Relaxed structures: Sr2Co2O5

The amount of Mn in Sr2Co2O5 was varied, by putting it in place of one Co atom (4-fold site) in cells of 36 and 18 atoms. In each cell the atoms and the lattice relaxed.

Mn substituting for Co (4-fold site) in Sr2Co2O5 (P4/mmm), 12.5% Mn, spin-polarized, relaxed in PBE (VASP):
{"group": "I4/mmm", "cell": {"a": 7.894, "c": 14.624}, "sites": [["Co", "2a", 0, 0, 0], ["Co", "4c", 0, 0.5, 0], ["Co", "4d", 0, 0.5, 0.25], ["Co", "4e", 0, 0, 0.252], ["Mn", "2b", 0, 0, 0.5], ["O", "8g", 0, 0.5, 0.1242], ["O", "8i", 0, 0.2313, 0], ["O", "8j", 0, 0.2387, 0.5], ["O", "16n", 0, 0.2324, 0.2507], ["Sr", "16m", 0.2492, 0.2492, 0.1245]]}

Mn substituting for Co (4-fold site) in Sr2Co2O5 (P4/mmm), 25% Mn, spin-polarized, relaxed in PBE (VASP):
{"group": "I4/mmm", "cell": {"a": 7.937, "c": 7.267}, "sites": [["Co", "2b", 0, 0, 0.5], ["Co", "4c", 0, 0.5, 0], ["Mn", "2a", 0, 0, 0], ["O", "4d", 0, 0.5, 0.25], ["O", "8i", 0, 0.2379, 0], ["O", "8j", 0, 0.2304, 0.5], ["Sr", "8f", 0.25, 0.25, 0.25]]}
